Computed properties of HfSn3Zr4O2 (Fmmm)

HfSn3Zr4O2 was modelled from Hf2Zr2N (P4/mmm) by replacing 75% of the Hf by Ti in an ordered pattern, then replacing Ti by Sn, then replacing N by O.

Our DFT code relaxed the cell in r2SCAN, with our DFT code's soft PAW datasets, plane waves to 500 eV, Gaussian smearing of 0.1 eV. A copy was also relaxed with PBEsol (our DFT code) and the machine-learned potential MACE-MPA-0.

Computing times, on virtual CPUs of a shared AMD EPYC server
Method | k-points | One run
r2SCAN (our DFT code) | 7×7×7 | 82 s on 1 CPU
PBEsol (our DFT code) | 7×7×7 | 53 s on 1 CPU
r2SCAN (our DFT code, second run) | 7×7×7 | 74 s on 1 CPU
mBEEF (VASP) | 7×7×7 | not given
MACE-MPA-0 | n/a | under 1 s on 1 CPU
One run is the wall time to compute the 10-atom cell from scratch, at fixed geometry with those k-points, plus any analysis of its bands, orbitals and charges, which differs between methods.

A machine-learned potential finds that this structure, once disturbed, distorts and gains at least 301 meV per atom. The density of states is a broadened average over interpolated bands, and can be 20% or more from the value at the Fermi level itself.

The crystal is orthorhombic (Fmmm). Its primitive cell in extended XYZ format, in Å:
10
Lattice="-4.3988 5.2033 0 -4.3988 -5.2033 0 4.3988 0 4.2793" pbc="T T T"
O -0.124 0 2.14
O -4.275 0 2.14
Zr 0 0 0
Zr -4.399 0 0
Zr -2.199 -2.602 0
Zr -2.199 2.602 0
Sn 0 2.602 2.14
Sn 0 -2.602 2.14
Sn 2.199 0 2.14
Hf -2.199 0 2.14

Property | Method and value
Formation energy (eV/atom) | r2SCAN gives −1.003, PBEsol gives −1.011, MACE-MPA-0 gives −0.967
Volume per atom (Å³) | r2SCAN gives 19.59, PBEsol gives 19.03, MACE-MPA-0 gives 20.08
Bulk modulus (GPa) | PBEsol gives 114, MACE-MPA-0 gives 94
Density of states at E_F (states/eV per atom) | r2SCAN gives 0.49, PBEsol gives 0.52
Shear modulus (GPa) | PBEsol gives 52, MACE-MPA-0 gives 42
Debye temperature from elasticity (K) | PBEsol gives 317, MACE-MPA-0 gives 285

It has no band gap in r2SCAN.

At 0 K, r2SCAN finds a vibration that is very soft or unstable, though PBEsol finds no imaginary vibration at the zone centre.